Relaxed structures: ScTa2Al4

In ScTa2Al4, one Ta atom in 8 was replaced by Ti, Zr or Hf. All runs used one cell of 28 atoms, in which the atoms and the lattice relaxed.

Ti substituting for Ta in ScTa2Al4 (I4/mmm), 1 in 8, relaxed in r2SCAN (VASP):
{"group": "I-42m", "cell": {"a": 9.552, "c": 10.813}, "sites": [["Al", "16j", 0.0526, 0.2496, 0.3748], ["Al", "16j", 0.0534, 0.2501, 0.8745], ["Sc", "8i", 0.2492, 0.2492, 0.1256], ["Ta", "2a", 0, 0, 0], ["Ta", "4c", 0, 0.5, 0], ["Ta", "4d", 0, 0.5, 0.25], ["Ta", "4e", 0, 0, 0.2512], ["Ti", "2b", 0, 0, 0.5]]}

Ti substituting for Ta in ScTa2Al4 (I4/mmm), 1 in 8, relaxed in PBEsol (VASP):
{"group": "I-42m", "cell": {"a": 9.516, "c": 10.771}, "sites": [["Al", "16j", 0.0518, 0.2494, 0.3751], ["Al", "16j", 0.0527, 0.2501, 0.8745], ["Sc", "8i", 0.2492, 0.2492, 0.1256], ["Ta", "2a", 0, 0, 0], ["Ta", "4c", 0, 0.5, 0], ["Ta", "4d", 0, 0.5, 0.25], ["Ta", "4e", 0, 0, 0.2512], ["Ti", "2b", 0, 0, 0.5]]}

Zr substituting for Ta in ScTa2Al4 (I4/mmm), 1 in 8, relaxed in r2SCAN (VASP):
{"group": "I-42m", "cell": {"a": 9.585, "c": 10.911}, "sites": [["Al", "16j", 0.0521, 0.2503, 0.8754], ["Al", "16j", 0.0544, 0.2524, 0.3698], ["Sc", "8i", 0.2491, 0.2491, 0.6243], ["Ta", "2a", 0, 0, 0], ["Ta", "4c", 0, 0.5, 0], ["Ta", "4d", 0, 0.5, 0.25], ["Ta", "4e", 0, 0, 0.2474], ["Zr", "2b", 0, 0, 0.5]]}

Zr substituting for Ta in ScTa2Al4 (I4/mmm), 1 in 8, relaxed in PBEsol (VASP):
{"group": "I-42m", "cell": {"a": 9.549, "c": 10.864}, "sites": [["Al", "16j", 0.0513, 0.2503, 0.8754], ["Al", "16j", 0.0536, 0.2523, 0.3705], ["Sc", "8i", 0.249, 0.249, 0.6243], ["Ta", "2a", 0, 0, 0], ["Ta", "4c", 0, 0.5, 0], ["Ta", "4d", 0, 0.5, 0.25], ["Ta", "4e", 0, 0, 0.2478], ["Zr", "2b", 0, 0, 0.5]]}

Hf substituting for Ta in ScTa2Al4 (I4/mmm), 1 in 8, relaxed in r2SCAN (VASP):
{"group": "I-42m", "cell": {"a": 9.577, "c": 10.893}, "sites": [["Al", "16j", 0.0524, 0.2503, 0.8752], ["Al", "16j", 0.054, 0.2519, 0.3708], ["Hf", "2b", 0, 0, 0.5], ["Sc", "8i", 0.2493, 0.2493, 0.6245], ["Ta", "2a", 0, 0, 0], ["Ta", "4c", 0, 0.5, 0], ["Ta", "4d", 0, 0.5, 0.25], ["Ta", "4e", 0, 0, 0.2477]]}

Hf substituting for Ta in ScTa2Al4 (I4/mmm), 1 in 8, relaxed in PBEsol (VASP):
{"group": "I-42m", "cell": {"a": 9.543, "c": 10.85}, "sites": [["Al", "16j", 0.0516, 0.2503, 0.8752], ["Al", "16j", 0.0532, 0.2519, 0.3714], ["Hf", "2b", 0, 0, 0.5], ["Sc", "8i", 0.2493, 0.2493, 0.6246], ["Ta", "2a", 0, 0, 0], ["Ta", "4c", 0, 0.5, 0], ["Ta", "4d", 0, 0.5, 0.25], ["Ta", "4e", 0, 0, 0.248]]}
